Relaxed structures: CoAgAl2

Films of CoAgAl2 were cut with (10-10) or (11-20) faces. Each has the bulk's composition, and bare surfaces. Indices refer to the conventional cell of the ordered crystal (P-3m1). The in-plane lattice was held at the bulk's, and all atoms relaxed.

The (10-10) surface of CoAgAl2 (P-3m1), 9.8 Å film, spin-polarized, relaxed in r2SCAN:
16
Lattice="2.8268 0 0 0 8.2155 0 0 0 21.9657" pbc="T T F"
Al 0 6.906 7.019
Ag 1.413 4.533 7.064
Al 0 2.176 7.385
Co 1.413 0.327 8.085
Al 1.413 6.433 9.462
Ag 0 4.231 9.682
Co 0 0.08 10.039
Al 1.413 2.021 9.973
Co 1.413 8.136 11.927
Al 0 6.195 11.993
Ag 1.413 3.985 12.283
Al 0 1.783 12.504
Co 0 7.889 13.881
Al 1.413 6.04 14.58
Al 1.413 1.309 14.947
Ag 0 3.683 14.902

The (10-10) surface of CoAgAl2 (P-3m1), 9.8 Å film, spin-polarized, relaxed in PBEsol:
16
Lattice="2.8248 0 0 0 8.1208 0 0 0 21.9657" pbc="T T F"
Al 0 6.798 6.927
Ag 1.412 4.437 7.136
Al 0 2.092 7.385
Co 1.412 0.248 8.003
Al 1.412 6.239 9.37
Ag 0 4.027 9.708
Al 1.412 1.799 10.015
Co 0 8.007 10.009
Co 1.412 0.114 11.957
Al 0 6.322 11.95
Ag 1.412 4.093 12.258
Al 0 1.882 12.596
Co 0 7.872 13.963
Al 1.412 6.029 14.58
Ag 0 3.683 14.83
Al 1.412 1.323 15.038

The (11-20) surface of CoAgAl2 (P-3m1), 8.5 Å film, spin-polarized, relaxed in r2SCAN:
24
Lattice="8.2155 0 0 0 4.8961 0 0 0 20.0586" pbc="T T F"
Ag 4.108 2.448 6.4
Al 1.792 0.954 6.583
Al 6.424 3.942 6.583
Co 0 2.448 7.075
Ag 4.108 0 7.69
Al 6.261 1.473 7.88
Al 1.954 3.423 7.88
Co 0 0 8.025
Al 1.877 0.908 9.342
Ag 4.108 2.448 9.317
Al 6.339 3.988 9.342
Co 0 2.448 9.383
Co 0 0 10.676
Ag 4.108 0 10.741
Al 6.339 1.54 10.717
Al 1.877 3.356 10.717
Co 0 2.448 12.033
Al 1.954 0.975 12.178
Al 6.261 3.921 12.178
Ag 4.108 2.448 12.368
Co 0 0 12.984
Al 6.424 1.494 13.476
Al 1.792 3.402 13.476
Ag 4.108 0 13.658

The (11-20) surface of CoAgAl2 (P-3m1), 8.5 Å film, spin-polarized, relaxed in PBEsol:
24
Lattice="8.1208 0 0 0 4.8927 0 0 0 20.0586" pbc="T T F"
Al 1.758 0.954 6.531
Ag 4.06 2.446 6.459
Al 6.363 3.938 6.531
Co 0 2.446 7.022
Ag 4.06 0 7.743
Al 6.218 1.495 7.88
Al 1.903 3.397 7.88
Co 0 0 7.963
Al 1.818 0.895 9.327
Ag 4.06 2.446 9.338
Al 6.303 3.998 9.327
Co 0 2.446 9.393
Co 0 0 10.665
Ag 4.06 0 10.721
Al 6.303 1.552 10.731
Al 1.818 3.341 10.731
Co 0 2.446 12.095
Al 1.903 0.951 12.179
Al 6.218 3.942 12.179
Ag 4.06 2.446 12.316
Co 0 0 13.037
Al 6.363 1.492 13.528
Al 1.758 3.401 13.528
Ag 4.06 0 13.6
